Relaxed structures: WC

The amount of Mg in WC was varied, by putting it in place of one W atom in cells of 72, 48 and 32 atoms. In each cell the atoms and the lattice relaxed.

WC (P-6m2), relaxed in rev-vdW-DF2 (CP2K):
{"group": "P-6m2", "cell": {"a": 2.908, "c": 2.837}, "sites": [["C", "1f", "2/3", "1/3", 0.5], ["W", "1a", 0, 0, 0]]}

Mg substituting for W in WC (P-6m2), 2.78% Mg, relaxed in r2SCAN (our DFT code):
{"group": "R32", "cell": {"a": 10.107, "c": 25.486}, "sites": [["C", "9d", 0, 0.3337, 0], ["C", "9d", 0, 0.8328, 0], ["C", "18f", 0.0001, 0.3324, 0.5551], ["C", "18f", 0.0001, 0.8259, 0.4424], ["C", "18f", 0.0002, 0.8335, 0.6663], ["C", "18f", 0.0005, 0.8344, 0.8889], ["C", "18f", 0.0006, 0.8347, 0.7778], ["Mg", "3b", 0, 0, 0.5], ["W", "6c", 0, 0, 0.0556], ["W", "6c", 0, 0, 0.1668], ["W", "6c", 0, 0, 0.2782], ["W", "6c", 0, 0, 0.3904], ["W", "9e", 0, 0.4991, 0.5], ["W", "18f", 0.0002, 0.4994, 0.3888], ["W", "18f", 0.0003, 0.5009, 0.7223], ["W", "18f", 0.0004, 0.5014, 0.8334], ["W", "18f", 0.0007, 0.5011, 0.9445]]}

Mg substituting for W in WC (P-6m2), 2.78% Mg, relaxed in PBEsol (our DFT code):
{"group": "R32", "cell": {"a": 10.059, "c": 25.411}, "sites": [["C", "9d", 0, 0.3337, 0], ["C", "9d", 0, 0.8328, 0], ["C", "18f", 0.0001, 0.3326, 0.5552], ["C", "18f", 0.0001, 0.8256, 0.4425], ["C", "18f", 0.0002, 0.8335, 0.6663], ["C", "18f", 0.0005, 0.8343, 0.8889], ["C", "18f", 0.0006, 0.8346, 0.7778], ["Mg", "3b", 0, 0, 0.5], ["W", "6c", 0, 0, 0.0555], ["W", "6c", 0, 0, 0.1668], ["W", "6c", 0, 0, 0.2782], ["W", "6c", 0, 0, 0.3904], ["W", "9e", 0, 0.4992, 0.5], ["W", "18f", 0.0002, 0.4995, 0.3888], ["W", "18f", 0.0003, 0.5012, 0.8334], ["W", "18f", 0.0004, 0.5008, 0.7223], ["W", "18f", 0.0008, 0.5011, 0.9445]]}

Mg substituting for W in WC (P-6m2), 2.78% Mg, relaxed in r2SCAN+SOC (our DFT code):
{"group": "R32", "cell": {"a": 10.103, "c": 25.481}, "sites": [["C", "9e", 0, 0.3337, 0.5], ["C", "9e", 0, 0.8328, 0.5], ["C", "18f", 0.0001, 0.8261, 0.9424], ["C", "18f", 0.0001, 0.3323, 0.0551], ["C", "18f", 0.0002, 0.8334, 0.1664], ["C", "18f", 0.0005, 0.8343, 0.3889], ["C", "18f", 0.0006, 0.8346, 0.2778], ["Mg", "3a", 0, 0, 0], ["W", "6c", 0, 0, 0.1096], ["W", "6c", 0, 0, 0.2218], ["W", "6c", 0, 0, 0.3332], ["W", "6c", 0, 0, 0.4444], ["W", "9d", 0, 0.4991, 0], ["W", "18f", 0.0001, 0.4994, 0.8888], ["W", "18f", 0.0003, 0.5009, 0.2223], ["W", "18f", 0.0004, 0.5015, 0.3334], ["W", "18f", 0.0006, 0.5011, 0.4445]]}

Mg substituting for W in WC (P-6m2), 2.78% Mg, relaxed in HSE06 (our DFT code):
{"group": "R32", "cell": {"a": 10.062, "c": 25.396}, "sites": [["C", "9e", 0, 0.3338, 0.5], ["C", "9e", 0, 0.8329, 0.5], ["C", "18f", 0.0001, 0.8254, 0.9423], ["C", "18f", 0.0001, 0.3323, 0.0551], ["C", "18f", 0.0003, 0.8336, 0.1663], ["C", "18f", 0.0005, 0.8344, 0.3888], ["C", "18f", 0.0006, 0.8347, 0.2778], ["Mg", "3a", 0, 0, 0], ["W", "6c", 0, 0, 0.1095], ["W", "6c", 0, 0, 0.2218], ["W", "6c", 0, 0, 0.3332], ["W", "6c", 0, 0, 0.4445], ["W", "9d", 0, 0.4991, 0], ["W", "18f", 0.0002, 0.4995, 0.8887], ["W", "18f", 0.0003, 0.5015, 0.3334], ["W", "18f", 0.0004, 0.5009, 0.2223], ["W", "18f", 0.0007, 0.5011, 0.4445]]}

Mg substituting for W in WC (P-6m2), 2.78% Mg, relaxed in HSEsol (our DFT code):
{"group": "R32", "cell": {"a": 10.014, "c": 25.293}, "sites": [["C", "9e", 0, 0.3338, 0.5], ["C", "9e", 0, 0.8329, 0.5], ["C", "18f", 0.0001, 0.8254, 0.9424], ["C", "18f", 0.0001, 0.3325, 0.0551], ["C", "18f", 0.0002, 0.8336, 0.1663], ["C", "18f", 0.0005, 0.8344, 0.3888], ["C", "18f", 0.0005, 0.8347, 0.2778], ["Mg", "3a", 0, 0, 0], ["W", "6c", 0, 0, 0.1095], ["W", "6c", 0, 0, 0.2217], ["W", "6c", 0, 0, 0.3332], ["W", "6c", 0, 0, 0.4445], ["W", "9d", 0, 0.4991, 0], ["W", "18f", 0.0002, 0.4995, 0.8888], ["W", "18f", 0.0002, 0.5014, 0.3334], ["W", "18f", 0.0004, 0.5009, 0.2223], ["W", "18f", 0.0007, 0.5011, 0.4445]]}

Mg substituting for W in WC (P-6m2), 4.17% Mg, relaxed in r2SCAN (our DFT code):
{"group": "R32", "cell": {"a": 10.116, "c": 16.981}, "sites": [["C", "18f", 0.0003, 0.6675, 0.9178], ["C", "18f", 0.0004, 0.1662, 0.4165], ["C", "18f", 0.0004, 0.1748, 0.0862], ["C", "18f", 0.0005, 0.1659, 0.2496], ["Mg", "3a", 0, 0, 0], ["W", "3b", 0, 0, 0.5], ["W", "6c", 0, 0, 0.1643], ["W", "6c", 0, 0, 0.3327], ["W", "9d", 0, 0.5009, 0], ["W", "9e", 0, 0.4988, 0.5], ["W", "18f", 0.0005, 0.5001, 0.1669], ["W", "18f", 0.0008, 0.4993, 0.3334]]}

Mg substituting for W in WC (P-6m2), 4.17% Mg, relaxed in PBEsol (our DFT code):
{"group": "R32", "cell": {"a": 10.069, "c": 16.931}, "sites": [["C", "18f", 0.0002, 0.6673, 0.9177], ["C", "18f", 0.0004, 0.1662, 0.4165], ["C", "18f", 0.0004, 0.175, 0.0861], ["C", "18f", 0.0004, 0.1659, 0.2496], ["Mg", "3a", 0, 0, 0], ["W", "3b", 0, 0, 0.5], ["W", "6c", 0, 0, 0.1643], ["W", "6c", 0, 0, 0.3327], ["W", "9d", 0, 0.5008, 0], ["W", "9e", 0, 0.499, 0.5], ["W", "18f", 0.0006, 0.4994, 0.3334], ["W", "18f", 0.0006, 0.5001, 0.1668]]}

Mg substituting for W in WC (P-6m2), 4.17% Mg, relaxed in r2SCAN+SOC (our DFT code):
{"group": "R32", "cell": {"a": 10.112, "c": 16.978}, "sites": [["C", "18f", 0.0003, 0.6677, 0.9178], ["C", "18f", 0.0004, 0.1746, 0.0862], ["C", "18f", 0.0004, 0.1662, 0.4165], ["C", "18f", 0.0005, 0.166, 0.2496], ["Mg", "3a", 0, 0, 0], ["W", "3b", 0, 0, 0.5], ["W", "6c", 0, 0, 0.1644], ["W", "6c", 0, 0, 0.3328], ["W", "9d", 0, 0.501, 0], ["W", "9e", 0, 0.4988, 0.5], ["W", "18f", 0.0005, 0.5001, 0.1669], ["W", "18f", 0.0009, 0.4993, 0.3334]]}

Mg substituting for W in WC (P-6m2), 4.17% Mg, relaxed in HSE06 (our DFT code):
{"group": "R32", "cell": {"a": 10.072, "c": 16.922}, "sites": [["C", "18f", 0.0003, 0.6676, 0.9178], ["C", "18f", 0.0003, 0.1661, 0.4165], ["C", "18f", 0.0005, 0.1657, 0.2496], ["C", "18f", 0.0005, 0.1754, 0.0863], ["Mg", "3a", 0, 0, 0], ["W", "3b", 0, 0, 0.5], ["W", "6c", 0, 0, 0.1642], ["W", "6c", 0, 0, 0.3327], ["W", "9d", 0, 0.501, 0], ["W", "9e", 0, 0.4989, 0.5], ["W", "18f", 0.0006, 0.5001, 0.1668], ["W", "18f", 0.0007, 0.4991, 0.3333]]}

Mg substituting for W in WC (P-6m2), 4.17% Mg, relaxed in HSEsol (our DFT code):
{"group": "R32", "cell": {"a": 10.024, "c": 16.852}, "sites": [["C", "18f", 0.0003, 0.6675, 0.9178], ["C", "18f", 0.0003, 0.1661, 0.4165], ["C", "18f", 0.0004, 0.1657, 0.2496], ["C", "18f", 0.0005, 0.1754, 0.0862], ["Mg", "3a", 0, 0, 0], ["W", "3b", 0, 0, 0.5], ["W", "6c", 0, 0, 0.1641], ["W", "6c", 0, 0, 0.3327], ["W", "9d", 0, 0.5009, 0], ["W", "9e", 0, 0.4989, 0.5], ["W", "18f", 0.0006, 0.5001, 0.1668], ["W", "18f", 0.0006, 0.4991, 0.3333]]}

Mg substituting for W in WC (P-6m2), 6.25% Mg, relaxed in r2SCAN (our DFT code):
{"group": "Fmm2", "cell": {"a": 11.31, "b": 11.687, "c": 10.139}, "sites": [["C", "8d", 0.1243, 0, 0.2922], ["C", "8d", 0.1286, 0, 0.7992], ["C", "16e", 0.1231, 0.2494, 0.7906], ["C", "16e", 0.1255, 0.1243, 0.0426], ["C", "16e", 0.1298, 0.1301, 0.5379], ["Mg", "4a", 0, 0, 0.624], ["W", "4a", 0, 0, 0.1256], ["W", "8b", 0.25, 0.25, 0.1237], ["W", "8c", 0, 0.124, 0.8765], ["W", "8c", 0, 0.1262, 0.3742], ["W", "8c", 0, 0.2496, 0.1236], ["W", "8d", 0.2463, 0, 0.6259], ["W", "16e", 0.25, 0.1249, 0.8756]]}

Mg substituting for W in WC (P-6m2), 6.25% Mg, relaxed in PBEsol (our DFT code):
{"group": "Fmm2", "cell": {"a": 11.278, "b": 11.632, "c": 10.089}, "sites": [["C", "8d", 0.1245, 0, 0.2919], ["C", "8d", 0.1287, 0, 0.7992], ["C", "16e", 0.1233, 0.2495, 0.7908], ["C", "16e", 0.1256, 0.1243, 0.0425], ["C", "16e", 0.1296, 0.1303, 0.5378], ["Mg", "4a", 0, 0, 0.6243], ["W", "4a", 0, 0, 0.1255], ["W", "8b", 0.25, 0.25, 0.1239], ["W", "8c", 0, 0.1241, 0.8762], ["W", "8c", 0, 0.126, 0.3744], ["W", "8c", 0, 0.2497, 0.1238], ["W", "8d", 0.2465, 0, 0.6258], ["W", "16e", 0.25, 0.1249, 0.8755]]}

Mg substituting for W in WC (P-6m2), 6.25% Mg, relaxed in r2SCAN+SOC (our DFT code):
{"group": "Fmm2", "cell": {"a": 11.307, "b": 11.685, "c": 10.134}, "sites": [["C", "8d", 0.1243, 0, 0.9577], ["C", "8d", 0.1287, 0, 0.4508], ["C", "16e", 0.1231, 0.2493, 0.4594], ["C", "16e", 0.1255, 0.1243, 0.2074], ["C", "16e", 0.1298, 0.13, 0.712], ["Mg", "4a", 0, 0, 0.626], ["W", "4a", 0, 0, 0.1244], ["W", "8b", 0.25, 0.25, 0.1263], ["W", "8c", 0, 0.1241, 0.3734], ["W", "8c", 0, 0.1263, 0.8759], ["W", "8c", 0, 0.2495, 0.1265], ["W", "8d", 0.2464, 0, 0.6241], ["W", "16e", 0.25, 0.1249, 0.8745]]}

Mg substituting for W in WC (P-6m2), 6.25% Mg, relaxed in HSE06 (our DFT code):
{"group": "Fmm2", "cell": {"a": 11.271, "b": 11.635, "c": 10.096}, "sites": [["C", "8d", 0.1242, 0, 0.2923], ["C", "8d", 0.1284, 0, 0.8002], ["C", "16e", 0.123, 0.2492, 0.7904], ["C", "16e", 0.1256, 0.1242, 0.0428], ["C", "16e", 0.13, 0.1304, 0.5376], ["Mg", "4a", 0, 0, 0.6232], ["W", "4a", 0, 0, 0.1257], ["W", "8b", 0.25, 0.25, 0.1237], ["W", "8c", 0, 0.1239, 0.8769], ["W", "8c", 0, 0.1263, 0.3738], ["W", "8c", 0, 0.2499, 0.123], ["W", "8d", 0.246, 0, 0.6262], ["W", "16e", 0.25, 0.125, 0.8756]]}

Mg substituting for W in WC (P-6m2), 6.25% Mg, relaxed in HSEsol (our DFT code):
{"group": "Fmm2", "cell": {"a": 11.224, "b": 11.578, "c": 10.048}, "sites": [["C", "8d", 0.1243, 0, 0.2922], ["C", "8d", 0.1283, 0, 0.8001], ["C", "16e", 0.1231, 0.2493, 0.7904], ["C", "16e", 0.1256, 0.1242, 0.0428], ["C", "16e", 0.1299, 0.1304, 0.5376], ["Mg", "4a", 0, 0, 0.6234], ["W", "4a", 0, 0, 0.1256], ["W", "8b", 0.25, 0.25, 0.1238], ["W", "8c", 0, 0.124, 0.8768], ["W", "8c", 0, 0.1262, 0.3739], ["W", "8c", 0, 0.2499, 0.1232], ["W", "8d", 0.246, 0, 0.6261], ["W", "16e", 0.25, 0.125, 0.8756]]}
